Relaxed structures: ZnGa2O4

The amount of Re in ZnGa2O4 was varied, by putting it in place of one Ga atom in cells of 56 and 14 atoms. In each cell the atoms and the lattice relaxed.

Re substituting for Ga in ZnGa2O4 (Fd-3m), 6.25% Re, spin-polarized, relaxed in r2SCAN:
{"group": "R-3m", "cell": {"a": 11.791, "c": 14.555}, "sites": [["Ga", "9e", 0, 0.5, 0], ["Ga", "18g", 0, 0.2499, 0.5], ["Ga", "18h", 0.0837, 0.1674, 0.1705], ["O", "6c", 0, 0, 0.2409], ["O", "18h", 0.0009, 0.5005, 0.7624], ["O", "18h", 0.077, 0.1539, 0.9071], ["O", "18h", 0.0912, 0.1824, 0.421], ["O", "36i", 0.0155, 0.2588, 0.2473], ["Re", "3a", 0, 0, 0], ["Zn", "6c", 0, 0, 0.3766], ["Zn", "18h", 0.0003, 0.5001, 0.3736]]}

Re substituting for Ga in ZnGa2O4 (Fd-3m), 6.25% Re, spin-polarized, relaxed in PBEsol:
{"group": "R-3m", "cell": {"a": 11.819, "c": 14.583}, "sites": [["Ga", "9e", 0, 0.5, 0], ["Ga", "18g", 0, 0.2498, 0.5], ["Ga", "18h", 0.0839, 0.1679, 0.1706], ["O", "6c", 0, 0, 0.2403], ["O", "18h", 0.0011, 0.5006, 0.7623], ["O", "18h", 0.0762, 0.1525, 0.9094], ["O", "18h", 0.0911, 0.1822, 0.4207], ["O", "36i", 0.0148, 0.2583, 0.2472], ["Re", "3a", 0, 0, 0], ["Zn", "6c", 0, 0, 0.3764], ["Zn", "18h", 0.0007, 0.5004, 0.3733]]}

Re substituting for Ga in ZnGa2O4 (Fd-3m), 6.25% Re, spin-polarized, relaxed in HSE06:
{"group": "R-3m", "cell": {"a": 11.796, "c": 14.556}, "sites": [["Ga", "9e", 0, 0.5, 0], ["Ga", "18g", 0, 0.25, 0.5], ["Ga", "18h", 0.0836, 0.1672, 0.1703], ["O", "6c", 0, 0, 0.2409], ["O", "18h", 0.0007, 0.5004, 0.7626], ["O", "18h", 0.0769, 0.1537, 0.9065], ["O", "18h", 0.0914, 0.1827, 0.4211], ["O", "36i", 0.016, 0.259, 0.2472], ["Re", "3a", 0, 0, 0], ["Zn", "6c", 0, 0, 0.3766], ["Zn", "18h", 0, 0.5, 0.626]]}

Re substituting for Ga in ZnGa2O4 (Fd-3m), 25% Re, spin-polarized, relaxed in r2SCAN:
{"group": "R-3m", "cell": {"a": 5.913, "c": 14.938}, "sites": [["Ga", "9e", 0, 0.5, 0], ["O", "6c", 0, 0, 0.2614], ["O", "18h", 0.0267, 0.5134, 0.2576], ["Re", "3b", 0, 0, 0.5], ["Zn", "6c", 0, 0, 0.1272]]}

Re substituting for Ga in ZnGa2O4 (Fd-3m), 25% Re, spin-polarized, relaxed in PBEsol:
{"group": "R-3m", "cell": {"a": 5.919, "c": 14.959}, "sites": [["Ga", "9e", 0, 0.5, 0], ["O", "6c", 0, 0, 0.2615], ["O", "18h", 0.0282, 0.5141, 0.2561], ["Re", "3b", 0, 0, 0.5], ["Zn", "6c", 0, 0, 0.1281]]}
